Relaxed structures: Cs3Sb

In Cs3Sb, a fraction x of the Sb atoms was replaced by Bi. Every composition used one cell of 16 atoms with 4 of these sites, and the atoms and the lattice relaxed.

Cs3Sb (Fm-3m), relaxed in LAK (VASP):
{"group": "Fm-3m", "cell": {"a": 9.312}, "sites": [["Cs", "4b", 0, 0, 0.5], ["Cs", "8c", 0.25, 0.25, 0.25], ["Sb", "4a", 0, 0, 0]]}

Cs12BiSb3 (Pm-3m), unstable to distortion according to a learned potential, relaxed in LAK (VASP):
{"group": "Pm-3m", "cell": {"a": 9.361}, "sites": [["Bi", "1a", 0, 0, 0], ["Cs", "1b", 0.5, 0.5, 0.5], ["Cs", "3d", 0, 0, 0.5], ["Cs", "8g", 0.2518, 0.2518, 0.2518], ["Sb", "3c", 0, 0.5, 0.5]]}

Cs6BiSb (P4/mmm), relaxed in PBE (VASP):
{"group": "P4/mmm", "cell": {"a": 6.672, "c": 9.43}, "sites": [["Bi", "1a", 0, 0, 0], ["Cs", "1b", 0, 0, 0.5], ["Cs", "1c", 0.5, 0.5, 0], ["Cs", "4i", 0, 0.5, 0.2532], ["Sb", "1d", 0.5, 0.5, 0.5]]}

Cs6BiSb (P4/mmm), relaxed in LAK (VASP):
{"group": "P4/mmm", "cell": {"a": 6.651, "c": 9.418}, "sites": [["Bi", "1a", 0, 0, 0], ["Cs", "1b", 0, 0, 0.5], ["Cs", "1c", 0.5, 0.5, 0], ["Cs", "4i", 0, 0.5, 0.254], ["Sb", "1d", 0.5, 0.5, 0.5]]}

Cs12Bi3Sb (Pm-3m), unstable to distortion according to a learned potential, relaxed in LAK (VASP):
{"group": "Pm-3m", "cell": {"a": 9.461}, "sites": [["Bi", "3d", 0, 0, 0.5], ["Cs", "1a", 0, 0, 0], ["Cs", "3c", 0, 0.5, 0.5], ["Cs", "8g", 0.252, 0.252, 0.252], ["Sb", "1b", 0.5, 0.5, 0.5]]}

Cs3Bi (Fm-3m), relaxed in PBE (VASP):
{"group": "Fm-3m", "cell": {"a": 9.518}, "sites": [["Bi", "4a", 0, 0, 0], ["Cs", "4b", 0, 0, 0.5], ["Cs", "8c", 0.25, 0.25, 0.25]]}

Cs3Bi (Fm-3m), relaxed in LAK (VASP):
{"group": "Fm-3m", "cell": {"a": 9.511}, "sites": [["Bi", "4a", 0, 0, 0], ["Cs", "4b", 0, 0, 0.5], ["Cs", "8c", 0.25, 0.25, 0.25]]}
